Relaxed structures: In2O3

Films of In2O3 with (0001) faces were cut to different thicknesses. Each has the bulk's composition, and bare surfaces. The in-plane lattice was held at the bulk's, and all atoms relaxed.

The (0001) surface of In2O3 (R-3c), 4.9 Å film, relaxed in PBE (VASP):
10
Lattice="5.5806 0 0 -2.7903 4.833 0 0 0 17.2198" pbc="T T F"
In 2.79 1.611 7.018
O -0.8 1.611 7.366
O 1.795 3.334 7.366
O -0.995 4.721 7.366
In 0 0 8.61
In 0 3.222 8.61
O 0.8 1.611 9.854
O -1.795 3.334 9.854
O 0.995 4.721 9.854
In 2.79 1.611 10.201

The (0001) surface of In2O3 (R-3c), 7.4 Å film, relaxed in PBE (VASP):
15
Lattice="5.5806 0 0 -2.7903 4.833 0 0 0 19.6812" pbc="T T F"
O -0.781 1.527 7.355
In 2.79 1.611 7.366
O 1.858 3.393 7.355
O -1.077 4.745 7.355
In 0 3.222 8.333
In 0 0 8.705
O 0.876 1.705 9.841
O -1.752 3.222 9.841
O 0.876 4.739 9.841
In 2.79 1.611 10.976
In 0 3.222 11.348
In 0 0 12.316
O 2.01 0.084 12.327
O 4.503 1.699 12.327
O 1.858 3.051 12.327

The (0001) surface of In2O3 (R-3c), 9.8 Å film, relaxed in PBE (VASP):
20
Lattice="5.5806 0 0 -2.7903 4.833 0 0 0 22.1426" pbc="T T F"
O -0.782 1.499 7.339
In 2.79 1.611 7.281
O 1.883 3.406 7.339
O -1.101 4.761 7.339
In 0 3.222 8.265
In 0 0 8.762
O 0.875 1.758 9.798
O -1.705 3.196 9.798
O 0.83 4.711 9.798
In 2.79 1.611 10.81
In 0 3.222 11.333
O 1.96 0.122 12.345
O 4.495 1.637 12.345
O 1.916 3.075 12.345
In 0 0 13.38
In 2.79 1.611 13.878
O 3.892 0.072 14.803
O 0.907 1.427 14.803
O 3.572 3.334 14.803
In 0 3.222 14.861
